Relaxed structures: Al4HfZrC5

One point defect at a time was put into Al4HfZrC5: Hf-on-Al antisite (site 2 of 4); Al vacancy (site 4 of 4). The perfect cell has 33 atoms. Its lattice was held, and the atoms relaxed.

Al4HfZrC5 (R3m), relaxed in PBE (VASP):
{"group": "R3m", "cell": {"a": 3.341, "c": 41.056}, "sites": [["Al", "3a", 0, 0, 0.0885], ["Al", "3a", 0, 0, 0.1894], ["Al", "3a", 0, 0, 0.8107], ["Al", "3a", 0, 0, 0.9116], ["C", "3a", 0, 0, 0.1361], ["C", "3a", 0, 0, 0.2669], ["C", "3a", 0, 0, 0.7334], ["C", "3a", 0, 0, 0.8641], ["C", "3a", 0, 0, 0.9993], ["Hf", "3a", 0, 0, 0.6339], ["Zr", "3a", 0, 0, 0.3659]]}

A neutral Hf-on-Al antisite (site 2 of 4) in Al4HfZrC5 (R3m), 33-atom cell, relaxed in PBE (VASP):
33
Lattice="0 5.7865 0 5.0113 2.8932 0 -1.6704 -0.9644 -13.6854" pbc="T T T"
Zr 1.671 0.965 -12.362
Zr -0.001 3.858 -12.349
Zr 3.341 3.857 -12.349
C -0.006 -0.003 -10.918
C 1.675 2.892 -10.917
C 3.342 5.791 -10.917
Al 0.001 1.928 -10.076
Al 3.34 1.928 -10.059
Al 1.67 4.823 -10.076
C 0 1.929 -8.118
C 1.67 4.822 -8.118
C 3.341 1.929 -8.044
Al 0.033 0.019 -7.84
Al 1.637 2.913 -7.84
Al 3.341 5.748 -7.84
Al 0 1.929 -5.944
Al 1.67 4.822 -5.944
Hf 3.341 1.929 -5.819
C 0.12 0.069 -5.552
C 1.551 2.962 -5.552
C 3.341 5.648 -5.552
Al 0.055 0.032 -3.596
Al 1.615 2.925 -3.596
Al 3.341 5.723 -3.596
C 3.341 1.929 -2.833
C 0 1.929 -2.706
C 1.67 4.822 -2.706
Hf 1.669 0.964 -1.328
Hf 0.001 3.857 -1.328
Hf 3.341 3.859 -1.328
C 0 0 -0.027
C 1.67 2.893 -0.026
C 3.341 5.786 -0.026

A neutral Al vacancy (site 4 of 4) in Al4HfZrC5 (R3m), 33-atom cell, relaxed in PBE (VASP):
32
Lattice="0 5.7865 0 5.0113 2.8932 0 -1.6704 -0.9644 -13.6854" pbc="T T T"
Zr 1.719 0.993 -12.253
Zr 3.341 3.803 -12.254
Zr -0.048 3.885 -12.254
C 0.1 0.057 -11.037
C 1.571 2.951 -11.035
C 3.341 5.672 -11.035
Al 0 1.929 -10.093
Al 1.67 4.822 -10.093
C 0 1.929 -8.125
C 1.671 4.822 -8.125
C 3.341 1.929 -7.962
Al -0.019 -0.011 -7.858
Al 1.691 2.882 -7.859
Al 3.341 5.81 -7.859
Al 0 1.929 -5.95
Al 1.67 4.822 -5.95
Al 3.341 1.929 -5.854
C 0.011 0.007 -5.565
C 1.659 2.9 -5.566
C 3.341 5.773 -5.566
Al 0.005 0.003 -3.598
Al 1.665 2.896 -3.604
Al 3.34 5.78 -3.604
C 0 1.926 -2.706
C 3.342 1.93 -2.713
C 1.668 4.823 -2.706
Hf 1.688 0.975 -1.299
Hf -0.002 3.84 -1.299
Hf 3.325 3.865 -1.299
C 0 0 -0.028
C 1.669 2.893 -0.042
C 3.34 5.786 -0.042
